Relaxed structures: CuInGeS4

In CuInGeS4, one In atom in 5 was replaced by Si or Pb. All runs used one cell of 35 atoms, in which the atoms and the lattice relaxed.

CuInGeS4 (I-4), relaxed in PBE (GPAW):
{"group": "I-4", "cell": {"a": 5.629, "c": 10.229}, "sites": [["Cu", "2a", 0, 0, 0], ["Ge", "2d", 0, 0.5, 0.75], ["In", "2b", 0, 0, 0.5], ["S", "8g", 0.2274, 0.7558, 0.8662]]}

Si substituting for In in CuInGeS4 (I-4), 1 in 5, relaxed in PBE (GPAW):
{"group": "I-4", "cell": {"a": 12.302, "c": 10.456}, "sites": [["Cu", "2a", 0, 0, 0], ["Cu", "8g", 0.1041, 0.298, 0.5008], ["Ge", "2c", 0, 0.5, 0.25], ["Ge", "8g", 0.107, 0.8062, 0.7474], ["In", "8g", 0.0948, 0.3016, 0.9971], ["S", "8g", 0.0393, 0.6496, 0.368], ["S", "8g", 0.042, 0.1426, 0.6143], ["S", "8g", 0.0422, 0.1438, 0.1349], ["S", "8g", 0.0639, 0.6509, 0.8579], ["S", "8g", 0.2431, 0.7452, 0.1349], ["Si", "2b", 0, 0, 0.5]]}

Pb substituting for In in CuInGeS4 (I-4), 1 in 5, relaxed in PBE (GPAW):
{"group": "I-4", "cell": {"a": 12.737, "c": 10.209}, "sites": [["Cu", "2a", 0, 0, 0], ["Cu", "8g", 0.0957, 0.2999, 0.5012], ["Ge", "2d", 0, 0.5, 0.75], ["Ge", "8g", 0.0967, 0.7942, 0.2462], ["In", "8g", 0.1017, 0.2988, 0.9975], ["Pb", "2b", 0, 0, 0.5], ["S", "8g", 0.041, 0.6472, 0.6367], ["S", "8g", 0.0533, 0.1721, 0.3532], ["S", "8g", 0.0579, 0.1371, 0.867], ["S", "8g", 0.0591, 0.65, 0.1254], ["S", "8g", 0.238, 0.242, 0.6316]]}
